Relaxed structures: TiNb2TaO8

In TiNb2TaO8, every Nb atom was replaced by V or Mo. Each began in the structure of TiNb2TaO8, and the atoms and the lattice relaxed within its symmetry.

TiV2TaO8 (Pm), held on the lattice of TiNb2TaO8, spin-polarized, relaxed in PBE (GPAW):
{"group": "Pm", "cell": {"a": 4.855, "b": 2.973, "c": 9.733, "beta": 90.81}, "sites": [["O", "1a", 0.296, 0, 0.3508], ["O", "1a", 0.3142, 0, 0.8435], ["O", "1a", 0.6883, 0, 0.6495], ["O", "1a", 0.6904, 0, 0.1643], ["O", "1b", 0.1879, 0.5, 0.6013], ["O", "1b", 0.2117, 0.5, 0.0978], ["O", "1b", 0.7933, 0.5, 0.4084], ["O", "1b", 0.8349, 0.5, 0.9068], ["Ta", "1b", 0.4935, 0.5, 0.2537], ["Ti", "1a", 0.0369, 0, 0.9774], ["V", "1a", 0.9719, 0, 0.5142], ["V", "1b", 0.4809, 0.5, 0.7322]]}
